Crystal record: Ti2AgCu3 (P3m1)

The starting structure is that of Ti (P6_3/mmc), with 1/2 of the Ti replaced by Cu and 1/6 of the Ti replaced by Ag in one ordered arrangement.

How was it computed?
We optimised the atoms and lattice with plane-wave r2SCAN in VASP, keeping the symmetry. For comparison we relaxed it with PBEsol (Quantum ESPRESSO), the machine-learned potential SevenNet-0 and optB86b-vdW (VASP).

Computing times, on virtual CPUs of a shared Intel Xeon server
Method | k-points | One run
r2SCAN (VASP) | 17×17×3 | not given
r2SCAN (GPAW) | 17×17×3 | 1.8 min on 8 CPUs
PBEsol (Quantum ESPRESSO) | 17×17×3 | not given
optB86b-vdW (VASP) | 17×17×3 | not given
SevenNet-0 | n/a | under 1 s on 1 CPU
One run is the wall time to compute the 6-atom cell from scratch, at fixed geometry with those k-points, plus any analysis of its bands, orbitals and charges, which differs between methods.

The density of states is a broadened average over interpolated bands, and can be 20% or more from the value at the Fermi level itself.

Where are the atoms?
The crystal is trigonal (P3m1). Its primitive cell in extended XYZ format, in Å:
6
Lattice="2.7309 0 0 -1.3654 2.365 0 0 0 13.3427" pbc="T T T"
Ti 1.365 0.788 1.009
Ti 1.365 0.788 5.476
Cu 0 0 3.244
Cu 1.365 0.788 10.194
Cu 0 0 12.159
Ag 0 0 7.946

What is known of its stability?
At 0 K, SevenNet-0 finds it unstable, with imaginary vibration in a supercell of 24 atoms (down to 85i cm⁻¹). In r2SCAN it is unstable against its elements.

What does the calculation predict?
Formation energy (eV/atom): r2SCAN gives 0.149, PBEsol gives 0.103, SevenNet-0 gives 0.077, optB86b-vdW gives 0.101
Volume per atom (Å³): r2SCAN gives 14.36, PBEsol gives 13.92, SevenNet-0 gives 14.84, optB86b-vdW gives 14.31
Bulk modulus (GPa): SevenNet-0 gives 106
Density of states at E_F (states/eV per atom): r2SCAN gives 0.83, PBEsol gives 0.82, optB86b-vdW gives 0.84

It has no band gap in r2SCAN, and the states at the Fermi level are mainly Ti d.